Gd3Cu8Pb4 (P63mc)

The starting structure is that of Ca3Cu8Sn4 (P63mc), with Ca replaced by Gd, and Sn replaced by Pb.

VASP relaxed the atoms and the lattice in PBE+U, with PBE PAW potentials (Cu, Gd, Pb_d), a 520 eV cutoff, Gaussian smearing of 0.1 eV, U = 6 eV on Gd f and 3×3×4 k-points along the computed cell's own vectors. The spins are collinear and spin–orbit coupling is left out, so no moment has an orbital part. An atom's moment is the part within a sphere round it, so the atoms' moments needn't add up to the cell's. In a test, a search of spin orders like the one below ended with antiparallel spins for three in four known antiferromagnets, and with parallel ones for seven in eight ferromagnets.

Computing times, on virtual CPUs of a shared Intel Xeon server
Method | k-points | Work | Runs | Total CPU time
PBE+U (VASP) | 3×3×4 | 1 cell of 30 atoms, relaxed | 6 | 70 h
A total includes any relaxation, mostly from another method's geometry, and further runs for band edges, spin states, other properties or references, whose cells and meshes can differ.

The PBE+U formation energy is against the pure elements, each relaxed by the same method, and has no fitted corrections. In a test on known compounds, such values lay typically 0.05 eV per atom from measured enthalpies, and over 0.18 in one case of ten. It doesn't show whether the crystal is stable against other compounds.

The crystal is hexagonal, P63mc (No. 186), with a = 9.332 Å, c = 7.801 Å. These and the sites are of the conventional cell, and the computed one has 30 atoms.

Element | Site | Position | Spin moment in PBE+U (μB)
Cu | 6c | 0.0992, 0.1983, 0.4704 | −0.01
Cu | 2a | 0, 0, 0.2184 | 0.00
Cu | 6c | 0.1626, 0.3251, 0.1645 | −0.01
Cu | 2b | 2/3, 1/3, 0.3312 | 0.00
Gd | 6c | 0.0427, 0.5213, 0.4980 | 6.97
Pb | 2b | 1/3, 2/3, 0.2069 | −0.04
Pb | 6c | 0.3445, 0.1723, 0.2842 | −0.02

Property | Method and value
Net spin moment of the 30-atom cell | PBE+U gives 43.82 μB
Formation energy | PBE+U gives −0.137 eV/atom
Volume | PBE+U gives 19.61 Å³ per atom

In PBE+U the state given has parallel spins, and no gap or one of under 0.1 eV. Its spins started with sizes of 7 μB on Gd. The crystal was first relaxed from a start with parallel spins, and two other patterns of signs were then tried at that geometry. The first state is the one given. The nearest other had antiparallel spins that don't cancel, with a net moment of 14.67 μB for this cell, and lay 1 meV per atom of Gd above it. So small a difference leaves the true order open. The relaxation kept the symmetry of the atoms and their starting spins. Any distortions of under 0.02 Å were then averaged out.